Trigonal ZnGeTe2 from first principles

ZnGeTe2 was derived from ZnGeSe2 (P3m1) by replacing Se by Te.

VASP relaxed the cell in r2SCAN+rVV10, with PBE PAW potentials (Zn, Ge_d, Te), a 500 eV cutoff, Gaussian smearing of 0.02 eV. That geometry also served for the hybrid HSE06 (VASP).

Computing times, on virtual CPUs of a shared Intel Xeon server
Method | k-points | One run
r2SCAN+rVV10 (VASP) | 8×8×4 | 4.9 min on 1 CPU
revM06 (VASP) | 4×4×2 | 4.4 min on 1 CPU
HSE06 (VASP) | 4×4×2 | 3.7 min on 1 CPU
One run is the wall time to compute the 4-atom cell from scratch, at fixed geometry with those k-points, plus any analysis of its bands, orbitals and charges, which differs between methods.

Spin-orbit coupling is left out of the gap, though the crystal holds Te. A mobility here is the drift mobility that phonons alone allow, with no impurities, defects or alloy disorder; a Hall mobility can be 0.6 to 2 times that. It is from the Boltzmann equation at the r2SCAN+rVV10 geometry, with bands fitted to a separate HSE06 run and spin–orbit coupling added. The phonons and couplings are PBEsol's, as the program for them takes no meta-GGA. The phonons are adjusted to match the speeds of sound and zone-centre vibrations of r2SCAN+rVV10 (VASP), and PBEsol's permittivity is lowered by a rule tuned to measured ones. In tests with r2SCAN the mobility was 0.7 to 1.2 times the highest measured one for the purest crystals (Si, Ge, GaAs and InP). Across 33 crystals this ratio was typically 1.3, as it was with PBEsol, and between 0.8 and 5 in four cases out of five. A change of under about 10% can be numerical. For electrons, two kinds of valley lie so close in energy that HSE06's usual error could change the mobility greatly.

data_ZnGeTe2
_symmetry_space_group_name_H-M 'P3m1'
_symmetry_Int_Tables_number 156
_cell_length_a 4.252
_cell_length_b 4.252
_cell_length_c 7.18
_cell_angle_alpha 90
_cell_angle_beta 90
_cell_angle_gamma 120
loop_
_atom_site_label
_atom_site_fract_x
_atom_site_fract_y
_atom_site_fract_z
Zn1 0 0 0.0028
Ge1 0.3333 0.6667 0.4388
Te1 0 0 0.6334
Te2 0.6667 0.3333 0.136

Property | Method and value
Band gap (eV) | r2SCAN+rVV10 gives 1.23, HSE06 gives 1.54
Formation energy (eV/atom) | r2SCAN+rVV10 gives −0.235
Volume per atom (Å³) | r2SCAN+rVV10 gives 28.11
Electron mobility at 300 K (mean over directions), in cm²/(V s) | r2SCAN+rVV10 gives 213

In r2SCAN+rVV10 the gap is indirect; the valence edge is mainly Te p and Ge s. revM06 typically makes a semiconductor's gap 1.3 eV too wide. The hybrid revM06 in the program VASP disagrees on the band gap, giving 2.86 eV.

At 0 K, r2SCAN+rVV10 finds no imaginary vibration at the zone centre.